CsNa2PSe4 (I-42m)

This crystal was modelled from KNa2VSe4 (I-42m) by replacing K by Cs, then replacing V by P.

We optimised the atoms and lattice with plane-wave PBEsol in VASP, keeping the symmetry. For comparison we relaxed it with the hybrid HSE06 (VASP), the machine-learned potential PET-MAD-S 1.6+D3(BJ) and r2SCAN (GPAW).

Computing times, on virtual CPUs of a shared Intel Xeon server
Method | k-points | One run
PBEsol (VASP) | 5×5×5 | not given
r2SCAN (GPAW) | 5×5×5 | 2.5 min on 2 CPUs
DD-PBE0 (VASP) | 3×3×3 | not given
HSE06 (VASP) | 3×3×3 | not given
PET-MAD-S 1.6+D3(BJ) | n/a | under 1 s on 1 CPU
One run is the wall time to compute the 8-atom cell from scratch, at fixed geometry with those k-points, plus any analysis of its bands, orbitals and charges, which differs between methods. One run of DD-PBE0 (VASP) leaves out the run for its permittivity. Semilocal runs correct the energies, forces and stresses of HSE06 (VASP) for a coarse k-mesh, and a single run's time leaves them out.

The formation energy's elemental references include orthorhombic P. The HSE06 k-mesh is coarse, which can put its gap about 0.05 eV off.

The crystal is tetragonal (I-42m). Its primitive cell in extended XYZ format, in Å:
8
Lattice="-3.7196 3.7196 4.3881 3.7196 -3.7196 4.3881 3.7196 3.7196 -4.3881" pbc="T T T"
Na 0 3.72 2.194
Na 3.72 0 2.194
Cs 0 0 0
P 0 0 4.388
Se 1.303 1.303 3.155
Se 1.303 -1.303 5.621
Se 2.417 2.417 -1.233
Se -1.303 1.303 5.621

P has 4 Se at 2.22 Å.

At 0 K, PBEsol finds no imaginary vibration at the zone centre, though PET-MAD-S 1.6+D3(BJ) finds a vibration that is very soft or unstable.

Property | PBEsol | HSE06 | PET-MAD-S 1.6+D3(BJ) | r2SCAN
Band gap (eV) | 1.68 | 2.91 | n/a | 2.15
Formation energy (eV/atom) | −0.775 | −0.908 | −0.962 | −0.952
Volume per atom (Å³) | 30.35 | 31.56 | 30.10 | 31.24
Bulk modulus (GPa) | 20 | n/a | 23 | 21
Harmonic-mean electron mass (m_e) | n/a | 0.736 | n/a | n/a
Harmonic-mean hole mass (m_e) | n/a | 2.01 | n/a | n/a
Shear modulus (GPa) | 7 | n/a | 9 | 9

In PBEsol the gap is direct; the valence edge is mainly Se p; the conduction edge is mainly Se p and P s. AK13 in the program VASP disagrees on the harmonic-mean electron mass, giving 1.395 m_e.